Tetragonal RbFeSe2 from first principles

RbFeSe2 was built from RbMnSe2 (I-4m2) by replacing Mn by Co, then replacing Co by Fe.

Method
We optimised the atoms and lattice with plane-wave PBEsol in our DFT code, keeping the symmetry. For comparison we relaxed it with the machine-learned potential SevenNet-0 and r2SCAN (our DFT code).

Computing times, on virtual CPUs of a shared Intel Xeon server
Method | k-points | One run
PBEsol (our DFT code) | 9×9×9 | 3.5 min on 1 CPU
r2SCAN (our DFT code) | 9×9×9 | 3.6 min on 1 CPU
OFR2 (VASP) | 9×9×9 | not given
HISS (our DFT code) | 7×7×7 | 3 min on 8 CPUs
HSE06 (our DFT code) | 7×7×7 | 3 min on 8 CPUs
SevenNet-0 | n/a | under 1 s on 1 CPU
PBEsol+DMFT (w2dynamics) | 10×10×10 | not given
One run is the wall time to compute the 4-atom cell from scratch, at fixed geometry with those k-points, plus any analysis of its bands, orbitals and charges, which differs between methods. DMFT's k-points and times are for primitive cells, which can have fewer atoms, and one run covers its bands and all the iterations of its loop.

The density of states is a broadened average over interpolated bands, and can be 20% or more from the value at the Fermi level itself. Bulk RbFeSe2 was computed with parallel spins. At its relaxed geometry under PBEsol, the lower of two antiparallel starts ends about 330 meV per magnetic atom lower, so the moment, gap and stability given are not the ground state's.

Structure
data_RbFeSe2
_symmetry_space_group_name_H-M 'I-4m2'
_symmetry_Int_Tables_number 119
_cell_length_a 3.923
_cell_length_b 3.923
_cell_length_c 12.809
_cell_angle_alpha 90
_cell_angle_beta 90
_cell_angle_gamma 90
loop_
_atom_site_label
_atom_site_fract_x
_atom_site_fract_y
_atom_site_fract_z
Fe1 0.5 0 0.25
Se1 0 0 0.336
Rb1 0 0 0

Properties
Property | PBEsol | SevenNet-0 | r2SCAN
Formation energy (eV/atom) | −0.478 | −0.564 | n/a
Spin moment per atom (μB) | 0.32 | n/a | 1.22
Volume per atom (Å³) | 24.65 | 28.76 | n/a
Bulk modulus (GPa) | 31 | 25 | n/a
Density of states at E_F (states/eV per atom) | 0.91 | n/a | 0.37
Shear modulus (GPa) | 20 | 12 | n/a

It has no band gap in PBEsol, and the states at the Fermi level are mainly Fe d. All-electron LDA in the program FLEUR disagrees on the spin moment per atom, giving 0.00 μB. LDA in the program VASP disagrees on the spin moment per atom, giving 0.00 μB. Dynamical mean-field theory (PBEsol+DMFT in w2dynamics; U = 6.6 eV and J = 0.82 eV on Fe d; a static U of 3 eV on Se p) describes the paramagnet at 600 K. Such results depend on U and J, and some true Mott insulators stay metals. The paramagnet is a metal whose quasiparticles are damped, so its mass enhancement is rough. It has a mass enhancement of 3.2 and unscreened d moments of up to 1.9 μB.

Experiment
A sample of this composition has been made, with a cell that fits C2/c (Seidov et al., 2016).

Stability
At 0 K, PBEsol finds no imaginary vibration at the zone centre.